Relaxed structures: Pb3ZrTi2O9

In Pb3ZrTi2O9, every Zr atom was replaced by Sn or Hf. Each began in the structure of Pb3ZrTi2O9, and the atoms and the lattice relaxed within its symmetry.

Pb3HfTi2O9 (P4/mmm), unstable to distortion according to a learned potential, relaxed in PBEsol:
{"group": "P4/mmm", "cell": {"a": 4.007, "c": 11.891}, "sites": [["Hf", "1d", 0.5, 0.5, 0.5], ["O", "1c", 0.5, 0.5, 0], ["O", "2e", 0, 0.5, 0.5], ["O", "2h", 0.5, 0.5, 0.3233], ["O", "4i", 0, 0.5, 0.1627], ["Pb", "1a", 0, 0, 0], ["Pb", "2g", 0, 0, 0.3219], ["Ti", "2h", 0.5, 0.5, 0.163]]}
